Relaxed structures: MgRh6P4

In MgRh6P4, one P atom in 12 (9-fold site) was replaced by O or As. All runs used one cell of 33 atoms, in which the atoms and the lattice relaxed.

MgRh6P4 (P-6m2), relaxed in PBEsol (Quantum ESPRESSO):
{"group": "P-6m2", "cell": {"a": 6.993, "c": 3.519}, "sites": [["Mg", "1a", 0, 0, 0], ["P", "1c", "1/3", "2/3", 0], ["P", "3k", 0.3756, 0.1878, 0.5], ["Rh", "3j", 0.5341, 0.0682, 0], ["Rh", "3k", 0.193, 0.3861, 0.5]]}

O substituting for P (9-fold site) in MgRh6P4 (P-6m2), 1 in 12, relaxed in PBEsol (Quantum ESPRESSO):
{"group": "R3", "cell": {"a": 12.28, "c": 10.19}, "sites": [["Mg", "9b", 0.0029, 0.6543, 0.997], ["O", "3a", 0, 0, 0.0457], ["P", "3a", 0, 0, 0.3268], ["P", "3a", 0, 0, 0.6869], ["P", "9b", 0.0014, 0.4827, 0.4982], ["P", "9b", 0.0053, 0.4816, 0.1711], ["P", "9b", 0.1524, 0.3403, 0.161], ["Rh", "9b", 0.0024, 0.8645, 0.5028], ["Rh", "9b", 0.0035, 0.2219, 0.0002], ["Rh", "9b", 0.0056, 0.1903, 0.3178], ["Rh", "9b", 0.1415, 0.4648, 0.3418], ["Rh", "9b", 0.1475, 0.1465, 0.8501], ["Rh", "9b", 0.1537, 0.1527, 0.1303]]}

As substituting for P (9-fold site) in MgRh6P4 (P-6m2), 1 in 12, relaxed in PBEsol (Quantum ESPRESSO):
{"group": "R32", "cell": {"a": 12.189, "c": 10.519}, "sites": [["As", "3a", 0, 0, 0], ["Mg", "9d", 0, 0.6678, 0], ["P", "6c", 0, 0, 0.3331], ["P", "9e", 0, 0.478, 0.5], ["P", "18f", 0.001, 0.479, 0.1663], ["Rh", "9d", 0, 0.203, 0], ["Rh", "9e", 0, 0.8603, 0.5], ["Rh", "18f", 0.0002, 0.8551, 0.1713], ["Rh", "18f", 0.0003, 0.2012, 0.3341]]}
